Relaxed structures: Sc4InN5

In Sc4InN5, every In atom was replaced by Al, Ga or Y. Each began in the structure of Sc4InN5, and the atoms and the lattice relaxed within its symmetry.

Sc4GaN5 (I4/mmm), held on the lattice of Sc4InN5, relaxed in PBEsol (VASP):
{"group": "I4/mmm", "cell": {"a": 3.185, "c": 22.657}, "sites": [["Ga", "2b", 0, 0, 0.5], ["N", "2a", 0, 0, 0], ["N", "4e", 0, 0, 0.1995], ["N", "4e", 0, 0, 0.4025], ["Sc", "4e", 0, 0, 0.0968], ["Sc", "4e", 0, 0, 0.3006]]}
